Relaxed structures: ScCoCuSn

One point defect at a time was put into ScCoCuSn: Sn-on-Sc antisite; Cu vacancy; Co-on-Cu antisite. The perfect cell has 32 atoms. Its lattice was held, and the atoms relaxed.

A neutral Sn-on-Sc antisite in ScCoCuSn (F-43m), 32-atom cell, relaxed in r2SCAN:
{"group": "F-43m", "cell": {"a": 12.505}, "sites": [["Co", "16e", 0.1207, 0.1207, 0.1207], ["Co", "16e", 0.1257, 0.1257, 0.6257], ["Cu", "16e", 0.1226, 0.1226, 0.8774], ["Cu", "16e", 0.1257, 0.1257, 0.3743], ["Sc", "4b", 0, 0, 0.5], ["Sc", "24g", 0.0005, 0.25, 0.75], ["Sn", "4a", 0, 0, 0], ["Sn", "4c", 0.25, 0.25, 0.25], ["Sn", "4d", 0.25, 0.25, 0.75], ["Sn", "24f", 0, 0, 0.2557]]}

A neutral Sn-on-Sc antisite in ScCoCuSn (F-43m), 32-atom cell, relaxed in PBEsol:
{"group": "F-43m", "cell": {"a": 12.431}, "sites": [["Co", "16e", 0.1215, 0.1215, 0.1215], ["Co", "16e", 0.1258, 0.1258, 0.6258], ["Cu", "16e", 0.1229, 0.1229, 0.8771], ["Cu", "16e", 0.1259, 0.1259, 0.3741], ["Sc", "4b", 0, 0, 0.5], ["Sc", "24g", 0.0004, 0.25, 0.75], ["Sn", "4a", 0, 0, 0], ["Sn", "4c", 0.25, 0.25, 0.25], ["Sn", "4d", 0.25, 0.25, 0.75], ["Sn", "24f", 0, 0, 0.2558]]}

A neutral Sn-on-Sc antisite in ScCoCuSn (F-43m), 32-atom cell, relaxed in r2SCAN+rVV10:
{"group": "F-43m", "cell": {"a": 12.459}, "sites": [["Co", "16e", 0.1209, 0.1209, 0.1209], ["Co", "16e", 0.1257, 0.1257, 0.6257], ["Cu", "16e", 0.1227, 0.1227, 0.8773], ["Cu", "16e", 0.1256, 0.1256, 0.3744], ["Sc", "4b", 0, 0, 0.5], ["Sc", "24g", 0.0004, 0.25, 0.75], ["Sn", "4a", 0, 0, 0], ["Sn", "4c", 0.25, 0.25, 0.25], ["Sn", "4d", 0.25, 0.25, 0.75], ["Sn", "24f", 0, 0, 0.2556]]}

A neutral Cu vacancy in ScCoCuSn (F-43m), 32-atom cell, spin-polarized, relaxed in r2SCAN:
{"group": "F-43m", "cell": {"a": 12.505}, "sites": [["Co", "4c", 0.25, 0.25, 0.25], ["Co", "4d", 0.25, 0.25, 0.75], ["Co", "24f", 0, 0, 0.2534], ["Cu", "4b", 0, 0, 0.5], ["Cu", "24g", 0.002, 0.25, 0.25], ["Sc", "16e", 0.1175, 0.1175, 0.1175], ["Sc", "16e", 0.1257, 0.1257, 0.6257], ["Sn", "16e", 0.1234, 0.1234, 0.8766], ["Sn", "16e", 0.1257, 0.1257, 0.3743]]}

A neutral Cu vacancy in ScCoCuSn (F-43m), 32-atom cell, spin-polarized, relaxed in PBEsol:
{"group": "F-43m", "cell": {"a": 12.431}, "sites": [["Co", "4c", 0.25, 0.25, 0.25], ["Co", "4d", 0.25, 0.25, 0.75], ["Co", "24f", 0, 0, 0.2524], ["Cu", "4b", 0, 0, 0.5], ["Cu", "24g", 0.0032, 0.25, 0.25], ["Sc", "16e", 0.1166, 0.1166, 0.1166], ["Sc", "16e", 0.1255, 0.1255, 0.6255], ["Sn", "16e", 0.125, 0.125, 0.875], ["Sn", "16e", 0.1262, 0.1262, 0.3738]]}

A neutral Cu vacancy in ScCoCuSn (F-43m), 32-atom cell, spin-polarized, relaxed in r2SCAN+rVV10:
{"group": "F-43m", "cell": {"a": 12.459}, "sites": [["Co", "4c", 0.25, 0.25, 0.25], ["Co", "4d", 0.25, 0.25, 0.75], ["Co", "24f", 0, 0, 0.2535], ["Cu", "4b", 0, 0, 0.5], ["Cu", "24g", 0.002, 0.25, 0.25], ["Sc", "16e", 0.1175, 0.1175, 0.1175], ["Sc", "16e", 0.1257, 0.1257, 0.6257], ["Sn", "16e", 0.1233, 0.1233, 0.8767], ["Sn", "16e", 0.1258, 0.1258, 0.3742]]}

A neutral Co-on-Cu antisite in ScCoCuSn (F-43m), 32-atom cell, spin-polarized, relaxed in r2SCAN:
{"group": "F-43m", "cell": {"a": 12.505}, "sites": [["Co", "4a", 0, 0, 0], ["Co", "4c", 0.25, 0.25, 0.25], ["Co", "4d", 0.25, 0.25, 0.75], ["Co", "24f", 0, 0, 0.2505], ["Cu", "4b", 0, 0, 0.5], ["Cu", "24g", 0.0003, 0.25, 0.75], ["Sc", "16e", 0.1234, 0.1234, 0.1234], ["Sc", "16e", 0.125, 0.125, 0.625], ["Sn", "16e", 0.1236, 0.1236, 0.8764], ["Sn", "16e", 0.1254, 0.1254, 0.3746]]}

A neutral Co-on-Cu antisite in ScCoCuSn (F-43m), 32-atom cell, spin-polarized, relaxed in PBEsol:
{"group": "F-43m", "cell": {"a": 12.431}, "sites": [["Co", "4a", 0, 0, 0], ["Co", "4c", 0.25, 0.25, 0.25], ["Co", "4d", 0.25, 0.25, 0.75], ["Co", "24f", 0, 0, 0.248], ["Cu", "4b", 0, 0, 0.5], ["Cu", "24g", 0.0003, 0.25, 0.25], ["Sc", "16e", 0.1235, 0.1235, 0.1235], ["Sc", "16e", 0.125, 0.125, 0.625], ["Sn", "16e", 0.1242, 0.1242, 0.8758], ["Sn", "16e", 0.1251, 0.1251, 0.3749]]}

A neutral Co-on-Cu antisite in ScCoCuSn (F-43m), 32-atom cell, spin-polarized, relaxed in r2SCAN+rVV10:
{"group": "F-43m", "cell": {"a": 12.459}, "sites": [["Co", "4a", 0, 0, 0], ["Co", "4c", 0.25, 0.25, 0.25], ["Co", "4d", 0.25, 0.25, 0.75], ["Co", "24f", 0, 0, 0.2505], ["Cu", "4b", 0, 0, 0.5], ["Cu", "24g", 0.0003, 0.25, 0.75], ["Sc", "16e", 0.1236, 0.1236, 0.1236], ["Sc", "16e", 0.1251, 0.1251, 0.6251], ["Sn", "16e", 0.1236, 0.1236, 0.8764], ["Sn", "16e", 0.1254, 0.1254, 0.3746]]}
